Orthorhombic MnVAlSn2 from first principles

The starting structure is that of V2GaSn2 (Cmce), with the V on one of its sites replaced by Mn, and Ga replaced by Al.

VASP relaxed the atoms and the lattice in PBE, with PBE PAW potentials (Al, V_pv, Mn_pv, Sn_d), a 520 eV cutoff, Gaussian smearing of 0.1 eV and 5×5×4 k-points along the computed cell's own vectors. The spins are collinear and spin–orbit coupling is left out, so no moment has an orbital part. An atom's moment is the part within a sphere round it, so the atoms' moments needn't add up to the cell's. In a test, such moments on V to Ni lay typically 0.2 to 0.4 μB from measured ordered moments. In a test, a search of spin orders like the one below ended with antiparallel spins for three in four known antiferromagnets, and with parallel ones for seven in eight ferromagnets.

Computing times, on virtual CPUs of a shared server
Method | k-points | Work | Runs | Total CPU time
PBE (VASP) | 5×5×4 | 1 cell of 20 atoms, relaxed | 5 | 7.7 h
A total includes any relaxation, mostly from another method's geometry, and further runs for band edges, spin states, other properties or references, whose cells and meshes can differ.

The PBE formation energy is against the pure elements, each relaxed by the same method, and has no fitted corrections. In a test on known compounds, such values lay typically 0.05 eV per atom from measured enthalpies, and over 0.18 in one case of ten. It doesn't show whether the crystal is stable against other compounds.

The crystal is orthorhombic, Cmce (No. 64), with a = 5.587 Å, b = 18.759 Å, c = 6.768 Å. These and the sites are of the conventional cell, and the computed one has 20 atoms.

Element | Site | Position | Spin moment in PBE (μB)
Al | 8e | 1/4, 0.0234, 1/4 | −0.01
V | 8f | 0, 0.4284, 0.4552 | −0.20
Mn | 8e | 1/4, 0.1628, 1/4 | 2.62
Sn | 8f | 0, 0.2791, 0.4224 | −0.08
Sn | 8f | 0, 0.3904, 0.0646 | −0.05

Property | Method and value
Net spin moment of the 20-atom cell | PBE gives 9.07 μB
Formation energy | PBE gives −0.051 eV/atom
Volume | PBE gives 17.73 Å³ per atom

In PBE the state given has antiparallel spins that don't cancel, and no gap or one of under 0.1 eV. Its spins started with sizes of 2.5 μB on V and 4 μB on Mn. The crystal was first relaxed from a start with parallel spins, and two other patterns of signs were then tried at that geometry. The first state is the one given. The nearest other had antiparallel spins that cancel, and lay 78 meV per atom of Mn above it. An order that wasn't tried may lie lower. The relaxation kept the symmetry of the atoms and their starting spins. Any distortions of under 0.02 Å were then averaged out.